Computed properties of Cs2Ge2I2ClBr3 (P1)

This crystal was built from Cs2Ge2Cl3Br3 (Cm; itself made from CsGeBr3 by substitution) by replacing 66.7% of the Cl by I in an ordered pattern.

We optimised the atoms and lattice with plane-wave LDA in GPAW. For comparison we relaxed it with the machine-learned potential PET-OMat-S+D3(BJ).

Computing times, on virtual CPUs of a shared server
Method | k-points | One run
LDA (GPAW) | 5×5×3 | 5 min on 2 CPUs
PET-OMat-S+D3(BJ) | n/a | under 1 s on 1 CPU
One run is the wall time to compute the 10-atom cell from scratch, at fixed geometry with those k-points, plus any analysis of its bands, orbitals and charges, which differs between methods.

Spin-orbit coupling is left out of the properties listed below, though the crystal holds I. The formation energy's elemental references include the Br2 molecule and the I2 molecule.

data_Cs2Ge2I2ClBr3
_symmetry_space_group_name_H-M 'P1'
_symmetry_Int_Tables_number 1
_cell_length_a 5.31
_cell_length_b 5.612
_cell_length_c 11.177
_cell_angle_alpha 89.94
_cell_angle_beta 89.79
_cell_angle_gamma 89.96
loop_
_atom_site_label
_atom_site_fract_x
_atom_site_fract_y
_atom_site_fract_z
Cl1 0.0235 0.5008 0.7703
I1 0.5044 0.5077 0.5017
I2 0.5145 0.0022 0.7562
Ge1 0.4997 0.4823 0.2428
Ge2 0.4662 0.5007 0.7634
Br1 0.0031 0.5085 0.2435
Br2 0.5094 0.5059 0.0033
Br3 0.5032 0.0177 0.2435
Cs1 0.0068 0.0031 0.0073
Cs2 0.0051 0.0072 0.486

At 0 K, PET-OMat-S+D3(BJ) finds a vibration that is very soft or unstable. Its LDA energy of mixing from Cs2Ge2Cl3Br3 and Cs2Ge2I3Br3 in the Cm structure is +4 meV/atom.

Property | Method and value
Band gap (eV) | LDA gives 0.19
Formation energy (eV/atom) | LDA gives −1.348, PET-OMat-S+D3(BJ) gives −1.334
Volume per atom (Å³) | LDA gives 33.31, PET-OMat-S+D3(BJ) gives 37.53
Bulk modulus (GPa) | PET-OMat-S+D3(BJ) gives 13

The LDA gap is so narrow that the bands may be crossed or inverted.